Relaxed structures: NaAuF4

In NaAuF4, every Na atom was replaced by K or Ag. Each began in the structure of NaAuF4, and the atoms and the lattice relaxed within its symmetry.

NaAuF4 (I4/mcm), relaxed in PBE (Quantum ESPRESSO):
{"group": "I4/mcm", "cell": {"a": 5.808, "c": 10.692}, "sites": [["Au", "4d", 0, 0.5, 0], ["F", "16l", 0.1702, 0.3298, 0.1291], ["Na", "4a", 0, 0, 0.25]]}

KAuF4 (I4/mcm), relaxed in PBE (Quantum ESPRESSO):
{"group": "I4/mcm", "cell": {"a": 6.228, "c": 11.51}, "sites": [["Au", "4d", 0, 0.5, 0], ["F", "16l", 0.1585, 0.3415, 0.1195], ["K", "4a", 0, 0, 0.25]]}

AgAuF4 (I4/mcm), relaxed in PBE (Quantum ESPRESSO):
{"group": "I4/mcm", "cell": {"a": 5.899, "c": 10.942}, "sites": [["Ag", "4a", 0, 0, 0.25], ["Au", "4d", 0, 0.5, 0], ["F", "16l", 0.1684, 0.3316, 0.1273]]}

AgAuF4 (I4/mcm), held on the lattice of NaAuF4, relaxed in PBE (Quantum ESPRESSO):
{"group": "I4/mcm", "cell": {"a": 5.808, "c": 10.692}, "sites": [["Ag", "4a", 0, 0, 0.25], ["Au", "4d", 0, 0.5, 0], ["F", "16l", 0.1717, 0.3283, 0.1293]]}
